LiPdAgIn (F-43m)

The starting structure is that of LiPdCd2 (Fm-3m), with Cd replaced by equal parts of Ag and In in one ordered arrangement.

We optimised the atoms and lattice with plane-wave PBEsol in GPAW, keeping the symmetry. For comparison we relaxed it with the machine-learned potential MACE-MPA-0.

Computing times, on virtual CPUs of a shared server
Method | k-points | One run
PBEsol (GPAW) | 10×10×10 | 70 s on 2 CPUs
MACE-MPA-0 | n/a | under 1 s on 1 CPU
One run is the wall time to compute the 4-atom cell from scratch, at fixed geometry with those k-points, plus any analysis of its bands, orbitals and charges, which differs between methods.

The density of states is a broadened average over interpolated bands, and can be 20% or more from the value at the Fermi level itself. The Fermi velocity is from interpolated bands, which at times puts it 10 to 20% too low.

The crystal is cubic (F-43m). Its primitive cell in JSON:
{"lattice_angstrom": [[0.0, 3.1848, 3.1848], [3.1848, 0.0, 3.1848], [3.1848, 3.1848, 0.0]], "species": ["Li", "Pd", "Ag", "In"], "fractional": [[0.5, 0.5, 0.5], [0.0, 0.0, 0.0], [0.25, 0.25, 0.25], [0.75, 0.75, 0.75]]}

Formation energy (eV/atom): PBEsol gives −0.403, MACE-MPA-0 gives −0.397
Volume per atom (Å³): PBEsol gives 16.15, MACE-MPA-0 gives 17.12
Bulk modulus (GPa): PBEsol gives 99, MACE-MPA-0 gives 77
Density of states at E_F (states/eV per atom): PBEsol gives 0.33
Shear modulus (GPa): PBEsol gives 22, MACE-MPA-0 gives 19
Highest phonon at Γ (cm⁻¹): PBEsol gives 351, MACE-MPA-0 gives 303
Mean Fermi velocity (10⁵ m/s): PBEsol gives 10.6

It has no band gap in PBEsol.

At 0 K, PBEsol finds no imaginary vibration at the zone centre.